Relaxed structures: SnGe3Se3Te

Shear strain was applied to SnGe3Se3Te between [100] and [010]. The strain is the decrease of the right angle between them, in hundredths of a radian. Indices refer to the conventional cell of the ordered crystal (Pm). Only the atoms relaxed in the strained cells.

SnGe3Se3Te (Pm), relaxed in rev-vdW-DF2 (VASP):
{"group": "Pm", "cell": {"a": 4.429, "b": 4.058, "c": 11.469, "beta": 90.85}, "sites": [["Ge", "1a", 0.6149, 0, 0.629], ["Ge", "1a", 0.9145, 0, 0.1341], ["Ge", "1b", 0.1294, 0.5, 0.8668], ["Se", "1a", 0.5115, 0, 0.8475], ["Se", "1a", 0.9618, 0, 0.3565], ["Se", "1b", 0.9967, 0.5, 0.6437], ["Sn", "1b", 0.391, 0.5, 0.392], ["Te", "1b", 0.4803, 0.5, 0.1303]]}

SnGe3Se3Te (Pm), +1.8% shear strain between [100] and [010], relaxed in rev-vdW-DF2 (VASP):
8
Lattice="4.4251 0.0401 -0.0054 -0.0363 -4.0575 0 0.1709 0.0014 -11.4702" pbc="T T T"
Te 2.251 -1.986 -9.978
Ge 4.191 0.028 -9.937
Se 4.329 -4.002 -7.386
Sn 1.817 -2.026 -6.974
Ge 2.748 -4.027 -4.258
Se 4.455 -2.007 -4.093
Se 2.294 0.005 -1.751
Ge 0.58 -2.01 -1.529

SnGe3Se3Te (Pm), +3.6% shear strain between [100] and [010], relaxed in rev-vdW-DF2 (VASP):
8
Lattice="4.4251 0.0801 -0.0054 -0.0726 -4.0575 0.0001 0.1709 0.0028 -11.4702" pbc="T T T"
Te 2.235 -1.942 -9.977
Ge 4.189 0.06 -9.94
Se 4.294 -3.944 -7.389
Sn 1.796 -2.023 -6.972
Ge 2.712 -3.996 -4.258
Se 4.436 -1.986 -4.092
Se 2.294 0.008 -1.751
Ge 0.563 -1.995 -1.528

SnGe3Se3Te (Pm), +5.4% shear strain between [100] and [010], relaxed in rev-vdW-DF2 (VASP):
8
Lattice="4.4251 0.1202 -0.0054 -0.1089 -4.0575 0.0001 0.1709 0.0043 -11.4702" pbc="T T T"
Te 2.22 -1.897 -9.976
Ge 4.186 0.092 -9.946
Se 4.259 -3.886 -7.396
Sn 1.774 -2.016 -6.968
Ge 2.676 -3.967 -4.257
Se 4.417 -1.967 -4.089
Se 2.294 0.01 -1.751
Ge 0.547 -1.981 -1.525
